Relaxed structures: ZrCo2

In ZrCo2, every Zr atom was replaced by Ti, Y, Lu or Hf. Each began in the structure of ZrCo2, and the atoms and the lattice relaxed within its symmetry.

ZrCo2 (Fd-3m), relaxed in AM05 (SIESTA):
{"group": "Fd-3m", "origin": 2, "cell": {"a": 6.807}, "sites": [["Co", "16c", 0, 0, 0], ["Zr", "8b", 0.125, 0.125, 0.625]]}

TiCo2 (Fd-3m), relaxed in PBE (GPAW):
{"group": "Fd-3m", "origin": 2, "cell": {"a": 6.645}, "sites": [["Co", "16c", 0, 0, 0], ["Ti", "8b", 0.125, 0.125, 0.625]]}

YCo2 (Fd-3m), spin-polarized, relaxed in PBE (GPAW):
{"group": "Fd-3m", "origin": 2, "cell": {"a": 7.179}, "sites": [["Co", "16c", 0, 0, 0], ["Y", "8b", 0.125, 0.125, 0.625]]}

LuCo2 (Fd-3m), spin-polarized, relaxed in PBEsol (VASP):
{"group": "Fd-3m", "origin": 2, "cell": {"a": 6.949}, "sites": [["Co", "16c", 0, 0, 0], ["Lu", "8b", 0.125, 0.125, 0.625]]}

HfCo2 (Fd-3m), spin-polarized, relaxed in AM05 (SIESTA) (doubtful):
{"group": "Fd-3m", "origin": 2, "cell": {"a": 6.775}, "sites": [["Co", "16c", 0, 0, 0], ["Hf", "8b", 0.125, 0.125, 0.625]]}
